Relaxed structures: ZnSnAs2

In ZnSnAs2, one Zn atom in 8 was replaced by Ca or Sc. All runs used one cell of 32 atoms, in which the atoms and the lattice relaxed.

ZnSnAs2 (I-42d), relaxed in r2SCAN+rVV10+SOC (our DFT code):
{"group": "I-42d", "cell": {"a": 5.845, "c": 11.688}, "sites": [["As", "8d", 0.2264, 0.25, 0.125], ["Sn", "4b", 0, 0, 0.5], ["Zn", "4a", 0, 0, 0]]}

ZnSnAs2 (I-42d), relaxed in HISS (our DFT code):
{"group": "I-42d", "cell": {"a": 5.846, "c": 11.704}, "sites": [["As", "8d", 0.2312, 0.25, 0.125], ["Sn", "4b", 0, 0, 0.5], ["Zn", "4a", 0, 0, 0]]}

ZnSnAs2 (I-42d), relaxed in LDA (CP2K):
{"group": "I-42d", "cell": {"a": 5.795, "c": 11.574}, "sites": [["As", "8d", 0.2263, 0.25, 0.125], ["Sn", "4b", 0, 0, 0.5], ["Zn", "4a", 0, 0, 0]]}

Ca substituting for Zn in ZnSnAs2 (I-42d), 1 in 8, relaxed in r2SCAN (our DFT code):
{"group": "I-4", "cell": {"a": 8.389, "c": 23.72}, "sites": [["As", "8g", 0.009, 0.2352, 0.0637], ["As", "8g", 0.0111, 0.76, 0.3217], ["As", "8g", 0.0112, 0.7389, 0.8115], ["As", "8g", 0.0128, 0.2456, 0.5588], ["Ca", "2c", 0, 0.5, 0.25], ["Sn", "4e", 0, 0, 0.2523], ["Sn", "4f", 0, 0.5, 0.0047], ["Sn", "8g", 0.2427, 0.7435, 0.6227], ["Zn", "2a", 0, 0, 0], ["Zn", "2b", 0, 0, 0.5], ["Zn", "2d", 0, 0.5, 0.75], ["Zn", "8g", 0.2411, 0.7458, 0.8777]]}

Ca substituting for Zn in ZnSnAs2 (I-42d), 1 in 8, relaxed in PBEsol (our DFT code):
{"group": "I-4", "cell": {"a": 8.357, "c": 23.642}, "sites": [["As", "8g", 0.0102, 0.2336, 0.0638], ["As", "8g", 0.0121, 0.7377, 0.8114], ["As", "8g", 0.0127, 0.7589, 0.3221], ["As", "8g", 0.0143, 0.2446, 0.5586], ["Ca", "2c", 0, 0.5, 0.25], ["Sn", "4e", 0, 0, 0.2524], ["Sn", "4f", 0, 0.5, 0.005], ["Sn", "8g", 0.2424, 0.7432, 0.6226], ["Zn", "2a", 0, 0, 0], ["Zn", "2b", 0, 0, 0.5], ["Zn", "2d", 0, 0.5, 0.75], ["Zn", "8g", 0.2399, 0.7457, 0.8777]]}

Ca substituting for Zn in ZnSnAs2 (I-42d), 1 in 8, relaxed in r2SCAN+rVV10+SOC (our DFT code):
{"group": "I-4", "cell": {"a": 8.35, "c": 23.621}, "sites": [["As", "8g", 0.0091, 0.2345, 0.0638], ["As", "8g", 0.0115, 0.7599, 0.3219], ["As", "8g", 0.0115, 0.7386, 0.8114], ["As", "8g", 0.0133, 0.2455, 0.5586], ["Ca", "2c", 0, 0.5, 0.25], ["Sn", "4e", 0, 0, 0.2523], ["Sn", "4f", 0, 0.5, 0.0049], ["Sn", "8g", 0.2424, 0.7432, 0.6227], ["Zn", "2a", 0, 0, 0], ["Zn", "2b", 0, 0, 0.5], ["Zn", "2d", 0, 0.5, 0.75], ["Zn", "8g", 0.2405, 0.7458, 0.8777]]}

Ca substituting for Zn in ZnSnAs2 (I-42d), 1 in 8, relaxed in HISS (our DFT code):
{"group": "I-4", "cell": {"a": 8.356, "c": 23.63}, "sites": [["As", "8g", 0.0069, 0.2375, 0.0637], ["As", "8g", 0.0089, 0.7621, 0.3214], ["As", "8g", 0.009, 0.7411, 0.8116], ["As", "8g", 0.0105, 0.2475, 0.559], ["Ca", "2c", 0, 0.5, 0.25], ["Sn", "4e", 0, 0, 0.252], ["Sn", "4f", 0, 0.5, 0.0044], ["Sn", "8g", 0.243, 0.7437, 0.6228], ["Zn", "2a", 0, 0, 0], ["Zn", "2b", 0, 0, 0.5], ["Zn", "2d", 0, 0.5, 0.75], ["Zn", "8g", 0.2416, 0.7461, 0.8776]]}

Ca substituting for Zn in ZnSnAs2 (I-42d), 1 in 8, relaxed in HSE06 (our DFT code):
{"group": "I-4", "cell": {"a": 8.413, "c": 23.782}, "sites": [["As", "8g", 0.0073, 0.2372, 0.0637], ["As", "8g", 0.0093, 0.7611, 0.3213], ["As", "8g", 0.0094, 0.7407, 0.8115], ["As", "8g", 0.011, 0.2469, 0.559], ["Ca", "2c", 0, 0.5, 0.25], ["Sn", "4e", 0, 0, 0.2522], ["Sn", "4f", 0, 0.5, 0.0044], ["Sn", "8g", 0.243, 0.7437, 0.6228], ["Zn", "2a", 0, 0, 0], ["Zn", "2b", 0, 0, 0.5], ["Zn", "2d", 0, 0.5, 0.75], ["Zn", "8g", 0.2416, 0.7461, 0.8775]]}

Ca substituting for Zn in ZnSnAs2 (I-42d), 1 in 8, relaxed in LDA (CP2K):
{"group": "I-4", "cell": {"a": 8.274, "c": 23.395}, "sites": [["As", "8g", 0.0094, 0.2347, 0.0637], ["As", "8g", 0.0114, 0.7384, 0.8114], ["As", "8g", 0.0119, 0.7591, 0.3218], ["As", "8g", 0.0133, 0.2452, 0.5587], ["Ca", "2c", 0, 0.5, 0.25], ["Sn", "4e", 0, 0, 0.2524], ["Sn", "4f", 0, 0.5, 0.0046], ["Sn", "8g", 0.2428, 0.7436, 0.6227], ["Zn", "2a", 0, 0, 0], ["Zn", "2b", 0, 0, 0.5], ["Zn", "2d", 0, 0.5, 0.75], ["Zn", "8g", 0.2402, 0.7459, 0.8777]]}

Sc substituting for Zn in ZnSnAs2 (I-42d), 1 in 8, relaxed in r2SCAN (our DFT code):
{"group": "I-4", "cell": {"a": 8.367, "c": 23.671}, "sites": [["As", "8g", 0.0117, 0.7485, 0.3172], ["As", "8g", 0.0118, 0.2369, 0.0625], ["As", "8g", 0.0121, 0.7372, 0.8122], ["As", "8g", 0.0129, 0.2409, 0.5608], ["Sc", "2c", 0, 0.5, 0.25], ["Sn", "4e", 0, 0, 0.2498], ["Sn", "4f", 0, 0.5, 0.0018], ["Sn", "8g", 0.2446, 0.2523, 0.8768], ["Zn", "2a", 0, 0, 0], ["Zn", "2b", 0, 0, 0.5], ["Zn", "2d", 0, 0.5, 0.75], ["Zn", "8g", 0.2437, 0.7486, 0.8768]]}

Sc substituting for Zn in ZnSnAs2 (I-42d), 1 in 8, relaxed in PBEsol (our DFT code):
{"group": "I-4", "cell": {"a": 8.334, "c": 23.576}, "sites": [["As", "8g", 0.013, 0.7478, 0.3173], ["As", "8g", 0.0133, 0.2357, 0.0625], ["As", "8g", 0.0133, 0.7358, 0.8123], ["As", "8g", 0.0138, 0.2397, 0.5608], ["Sc", "2c", 0, 0.5, 0.25], ["Sn", "4e", 0, 0, 0.2496], ["Sn", "4f", 0, 0.5, 0.0018], ["Sn", "8g", 0.2445, 0.2519, 0.8768], ["Zn", "2a", 0, 0, 0], ["Zn", "2b", 0, 0, 0.5], ["Zn", "2d", 0, 0.5, 0.75], ["Zn", "8g", 0.2437, 0.7483, 0.8768]]}

Sc substituting for Zn in ZnSnAs2 (I-42d), 1 in 8, relaxed in r2SCAN+rVV10+SOC (our DFT code):
{"group": "I-4", "cell": {"a": 8.329, "c": 23.565}, "sites": [["As", "8g", 0.012, 0.2364, 0.0626], ["As", "8g", 0.0121, 0.7481, 0.3175], ["As", "8g", 0.0124, 0.7371, 0.8121], ["As", "8g", 0.0132, 0.2408, 0.5607], ["Sc", "2c", 0, 0.5, 0.25], ["Sn", "4e", 0, 0, 0.25], ["Sn", "4f", 0, 0.5, 0.0019], ["Sn", "8g", 0.2444, 0.2524, 0.8768], ["Zn", "2a", 0, 0, 0], ["Zn", "2b", 0, 0, 0.5], ["Zn", "2d", 0, 0.5, 0.75], ["Zn", "8g", 0.2433, 0.7485, 0.8768]]}

Sc substituting for Zn in ZnSnAs2 (I-42d), 1 in 8, relaxed in HSE06 (our DFT code):
{"group": "I-4", "cell": {"a": 8.388, "c": 23.77}, "sites": [["As", "8g", 0.0096, 0.7503, 0.3166], ["As", "8g", 0.0099, 0.7392, 0.8123], ["As", "8g", 0.0105, 0.2392, 0.0624], ["As", "8g", 0.0118, 0.2424, 0.561], ["Sc", "2c", 0, 0.5, 0.25], ["Sn", "4e", 0, 0, 0.2493], ["Sn", "4f", 0, 0.5, 0.0014], ["Sn", "8g", 0.2451, 0.252, 0.8769], ["Zn", "2a", 0, 0, 0], ["Zn", "2b", 0, 0, 0.5], ["Zn", "2d", 0, 0.5, 0.75], ["Zn", "8g", 0.2441, 0.7492, 0.8765]]}

Sc substituting for Zn in ZnSnAs2 (I-42d), 1 in 8, relaxed in LDA (CP2K):
{"group": "I-4", "cell": {"a": 8.253, "c": 23.327}, "sites": [["As", "8g", 0.0122, 0.7372, 0.8121], ["As", "8g", 0.0122, 0.2366, 0.0625], ["As", "8g", 0.0124, 0.7471, 0.3174], ["As", "8g", 0.013, 0.2406, 0.5609], ["Sc", "2c", 0, 0.5, 0.25], ["Sn", "4e", 0, 0, 0.2503], ["Sn", "4f", 0, 0.5, 0.0017], ["Sn", "8g", 0.2447, 0.2518, 0.8767], ["Zn", "2a", 0, 0, 0], ["Zn", "2b", 0, 0, 0.5], ["Zn", "2d", 0, 0.5, 0.75], ["Zn", "8g", 0.2433, 0.7486, 0.8768]]}
